Relaxed structures: Sc8As3PTe3

One point defect at a time was put into Sc8As3PTe3: Sc vacancy (5-fold site); As-on-Te antisite. The perfect cell has 30 atoms. Its lattice was held, and the atoms relaxed.

Sc8As3PTe3 (R-3m), relaxed in r2SCAN:
{"group": "R-3m", "cell": {"a": 7.852, "c": 19.889}, "sites": [["As", "9d", 0, 0.5, 0.5], ["P", "3b", 0, 0, 0.5], ["Sc", "6c", 0, 0, 0.2369], ["Sc", "18h", 0.0085, 0.5042, 0.2376], ["Te", "9e", 0, 0.5, 0]]}

Sc8As3PTe3 (R-3m), relaxed in PBEsol:
{"group": "R-3m", "cell": {"a": 7.758, "c": 19.673}, "sites": [["As", "9d", 0, 0.5, 0.5], ["P", "3b", 0, 0, 0.5], ["Sc", "6c", 0, 0, 0.2373], ["Sc", "18h", 0.0097, 0.5048, 0.2376], ["Te", "9e", 0, 0.5, 0]]}

A neutral Sc vacancy (5-fold site) in Sc8As3PTe3 (R-3m), 30-atom cell, relaxed in r2SCAN:
29
Lattice="3.9261 -6.8003 0 3.9261 6.8003 0 -3.9261 -2.2668 13.2592" pbc="T T T"
Te 1.963 3.4 0.005
Sc 3.897 -4.384 1.95
Sc 2.073 -1.197 1.924
Sc 5.746 -1.183 1.95
Sc 3.948 2.254 1.879
As 1.968 -5.67 3.317
As 1.952 1.134 3.293
As 3.92 4.542 3.293
P 3.916 -2.261 3.407
Sc 0.003 -0.002 4.717
Sc 1.956 3.404 4.737
Sc 1.972 -3.388 4.758
Sc 3.92 -0.014 4.758
Te 1.966 -1.135 6.642
Te 0.025 2.274 6.626
Te 1.969 5.642 6.626
Sc 1.936 -5.651 8.444
Sc 3.904 -2.254 8.581
Sc 0.034 -2.223 8.551
Sc 1.942 1.082 8.551
P -0.044 0.025 9.827
As 0.01 -6.806 9.959
As -1.965 -3.399 9.968
As 1.973 -3.406 9.959
Sc -1.828 -1.044 11.288
Sc -0.009 2.105 11.288
Sc 0.024 -4.547 11.354
Te 0.004 -2.257 13.254
Te 1.957 1.125 13.254

A neutral Sc vacancy (5-fold site) in Sc8As3PTe3 (R-3m), 30-atom cell, relaxed in PBEsol:
29
Lattice="3.8791 -6.7188 0 3.8791 6.7188 0 -3.8791 -2.2396 13.1156" pbc="T T T"
Te 1.94 3.359 0.006
Sc 3.9 2.228 1.849
Sc 3.85 -4.331 1.919
Sc 2.056 -1.187 1.882
Sc 5.676 -1.169 1.919
As 1.943 -5.601 3.281
As 1.929 1.118 3.251
As 3.875 4.49 3.251
P 3.869 -2.234 3.371
Sc 1.952 -3.343 4.708
Sc 0.003 -0.002 4.674
Sc 3.871 -0.019 4.708
Sc 1.927 3.367 4.69
Te 1.94 -1.12 6.568
Te 0.016 2.244 6.558
Te 1.944 5.583 6.558
Sc 1.916 -5.585 8.375
Sc 0.029 -2.197 8.449
Sc 1.917 1.073 8.449
Sc 3.862 -2.23 8.47
P -0.025 0.014 9.743
As -1.941 -3.359 9.856
As 1.949 -3.336 9.872
As 3.864 -0.02 9.872
Sc 0.023 -4.492 11.239
Sc -1.818 -1.038 11.18
Sc -0.01 2.094 11.18
Te 0.03 -2.221 13.09
Te 1.938 1.084 13.09

A neutral As-on-Te antisite in Sc8As3PTe3 (R-3m), 30-atom cell, relaxed in r2SCAN:
{"group": "C2/m", "cell": {"a": 13.601, "b": 7.852, "c": 14.013, "beta": 108.88}, "sites": [["As", "2c", 0, 0, 0.5], ["As", "4i", 0.2469, 0.5, 0.7407], ["As", "8j", 0.0008, 0.2501, 0.2509], ["P", "4i", 0.2485, 0, 0.747], ["Sc", "4i", 0.1117, 0, 0.3664], ["Sc", "4i", 0.1202, 0.5, 0.8522], ["Sc", "4i", 0.1229, 0.5, 0.3582], ["Sc", "4i", 0.1229, 0, 0.8546], ["Sc", "8j", 0.1246, 0.2341, 0.6337], ["Sc", "8j", 0.1361, 0.2533, 0.147], ["Te", "2b", 0, 0.5, 0], ["Te", "4e", 0.25, 0.25, 0], ["Te", "4f", 0.25, 0.25, 0.5]]}

A neutral As-on-Te antisite in Sc8As3PTe3 (R-3m), 30-atom cell, relaxed in PBEsol:
{"group": "C2/m", "cell": {"a": 13.438, "b": 7.758, "c": 13.859, "beta": 108.86}, "sites": [["As", "2c", 0, 0, 0.5], ["As", "4i", 0.2469, 0.5, 0.74], ["As", "8j", 0.0007, 0.25, 0.2507], ["P", "4i", 0.2484, 0, 0.7469], ["Sc", "4i", 0.112, 0, 0.3666], ["Sc", "4i", 0.1206, 0.5, 0.8528], ["Sc", "4i", 0.1234, 0.5, 0.3583], ["Sc", "4i", 0.1236, 0, 0.8549], ["Sc", "8j", 0.1251, 0.2336, 0.6339], ["Sc", "8j", 0.1364, 0.2543, 0.1468], ["Te", "2b", 0, 0.5, 0], ["Te", "4e", 0.25, 0.25, 0], ["Te", "4f", 0.25, 0.25, 0.5]]}
